Relaxed structures: Li2NbBiSe6

Hydrostatic pressure was applied to Li2NbBiSe6. The atoms and the lattice relaxed at each pressure.

Li2NbBiSe6 (R-3), at 1.5 GPa, relaxed in PBEsol (GPAW):
{"group": "R-3", "cell": {"a": 6.23, "c": 19.104}, "sites": [["Bi", "3a", 0, 0, 0], ["Li", "6c", 0, 0, 0.158], ["Nb", "3b", 0, 0, 0.5], ["Se", "18f", 0.0114, 0.6227, 0.9166]]}

Li2NbBiSe6 (R-3), at 3 GPa, relaxed in PBEsol (GPAW):
{"group": "R-3", "cell": {"a": 6.169, "c": 18.954}, "sites": [["Bi", "3a", 0, 0, 0], ["Li", "6c", 0, 0, 0.1569], ["Nb", "3b", 0, 0, 0.5], ["Se", "18f", 0.0142, 0.3936, 0.9174]]}

Li2NbBiSe6 (R-3), at 6 GPa, relaxed in PBEsol (GPAW):
{"group": "R-3", "cell": {"a": 6.079, "c": 18.682}, "sites": [["Bi", "3a", 0, 0, 0], ["Li", "6c", 0, 0, 0.1555], ["Nb", "3b", 0, 0, 0.5], ["Se", "18f", 0.0179, 0.3997, 0.9186]]}
